Relaxed structures: SnTe2

In SnTe2, one Te atom in 16 was replaced by Se, Sb or I. All runs used one cell of 24 atoms, in which the atoms and the lattice relaxed.

Se substituting for Te in SnTe2 (Pa-3), 1 in 16, relaxed in r2SCAN:
{"group": "R3", "cell": {"a": 10.378, "c": 27.507}, "sites": [["Se", "3a", 0, 0, 0.1753], ["Sn", "3a", 0, 0, 0.5095], ["Sn", "3a", 0, 0, 0.9934], ["Sn", "9b", 0.0141, 0.5179, 0.0045], ["Sn", "9b", 0.1743, 0.3621, 0.8286], ["Te", "3a", 0, 0, 0.3112], ["Te", "3a", 0, 0, 0.7032], ["Te", "3a", 0, 0, 0.8022], ["Te", "9b", 0.0167, 0.2573, 0.5726], ["Te", "9b", 0.0241, 0.2689, 0.0636], ["Te", "9b", 0.0913, 0.6847, 0.5961], ["Te", "9b", 0.0919, 0.6935, 0.1029]]}

Se substituting for Te in SnTe2 (Pa-3), 1 in 16, relaxed in PBEsol:
{"group": "R3", "cell": {"a": 10.11, "c": 27.382}, "sites": [["Se", "3a", 0, 0, 0.1769], ["Sn", "3a", 0, 0, 0.5064], ["Sn", "3a", 0, 0, 0.9956], ["Sn", "9b", 0.0129, 0.5174, 0.0036], ["Sn", "9b", 0.1709, 0.3562, 0.8305], ["Te", "3a", 0, 0, 0.3044], ["Te", "3a", 0, 0, 0.7053], ["Te", "3a", 0, 0, 0.8054], ["Te", "9b", 0.0136, 0.2581, 0.5726], ["Te", "9b", 0.0176, 0.266, 0.0643], ["Te", "9b", 0.0874, 0.6779, 0.5954], ["Te", "9b", 0.0916, 0.6887, 0.1024]]}

Sb substituting for Te in SnTe2 (Pa-3), 1 in 16, relaxed in r2SCAN:
{"group": "R3", "cell": {"a": 10.653, "c": 26.491}, "sites": [["Sb", "3a", 0, 0, 0.6945], ["Sn", "3a", 0, 0, 0.5016], ["Sn", "3a", 0, 0, 0.9996], ["Sn", "9b", 0.0015, 0.5034, 0.4995], ["Sn", "9b", 0.1709, 0.3435, 0.3344], ["Te", "3a", 0, 0, 0.1962], ["Te", "3a", 0, 0, 0.2998], ["Te", "3a", 0, 0, 0.7999], ["Te", "9b", 0.0219, 0.2593, 0.0665], ["Te", "9b", 0.0243, 0.2627, 0.567], ["Te", "9b", 0.0908, 0.6921, 0.6012], ["Te", "9b", 0.096, 0.6941, 0.1008]]}

Sb substituting for Te in SnTe2 (Pa-3), 1 in 16, relaxed in PBEsol:
{"group": "R3", "cell": {"a": 10.445, "c": 26.226}, "sites": [["Sb", "3a", 0, 0, 0.1939], ["Sn", "3a", 0, 0, 0.002], ["Sn", "3a", 0, 0, 0.499], ["Sn", "9b", 0.0022, 0.5036, 0.9995], ["Sn", "9b", 0.1691, 0.3399, 0.8349], ["Te", "3a", 0, 0, 0.3001], ["Te", "3a", 0, 0, 0.6954], ["Te", "3a", 0, 0, 0.8006], ["Te", "9b", 0.0175, 0.2584, 0.566], ["Te", "9b", 0.0217, 0.2633, 0.0672], ["Te", "9b", 0.0892, 0.6872, 0.1011], ["Te", "9b", 0.0966, 0.6915, 0.6009]]}

I substituting for Te in SnTe2 (Pa-3), 1 in 16, relaxed in r2SCAN:
{"group": "R3", "cell": {"a": 10.651, "c": 26.921}, "sites": [["I", "3a", 0, 0, 0.1734], ["Sn", "3a", 0, 0, 0.5043], ["Sn", "3a", 0, 0, 0.9949], ["Sn", "9b", 0.0057, 0.4933, 0.4974], ["Sn", "9b", 0.0198, 0.5176, 0.0051], ["Te", "3a", 0, 0, 0.3157], ["Te", "3a", 0, 0, 0.6998], ["Te", "3a", 0, 0, 0.8019], ["Te", "9b", 0.0262, 0.2627, 0.569], ["Te", "9b", 0.0281, 0.2766, 0.0643], ["Te", "9b", 0.0945, 0.695, 0.1036], ["Te", "9b", 0.0998, 0.6858, 0.5974]]}

I substituting for Te in SnTe2 (Pa-3), 1 in 16, relaxed in PBEsol:
{"group": "R3", "cell": {"a": 10.475, "c": 26.37}, "sites": [["I", "3a", 0, 0, 0.1736], ["Sn", "3a", 0, 0, 0.502], ["Sn", "3a", 0, 0, 0.9995], ["Sn", "9b", 0.0056, 0.4927, 0.4984], ["Sn", "9b", 0.0148, 0.516, 0.0028], ["Te", "3a", 0, 0, 0.3158], ["Te", "3a", 0, 0, 0.6958], ["Te", "3a", 0, 0, 0.8008], ["Te", "9b", 0.0237, 0.2575, 0.5696], ["Te", "9b", 0.0243, 0.2726, 0.0641], ["Te", "9b", 0.0905, 0.6923, 0.1037], ["Te", "9b", 0.0971, 0.6832, 0.5989]]}
